Relaxed structures: PbSnO3

In PbSnO3, every Pb atom was replaced by Mg, Ge, Sr or Ba. Each began in the structure of PbSnO3, and the atoms and the lattice relaxed within its symmetry.

BaSnO3 (Pm-3m), held on the lattice of PbSnO3, relaxed in PBE (ABINIT):
{"group": "Pm-3m", "cell": {"a": 4.13}, "sites": [["Ba", "1b", 0.5, 0.5, 0.5], ["O", "3d", 0, 0, 0.5], ["Sn", "1a", 0, 0, 0]]}
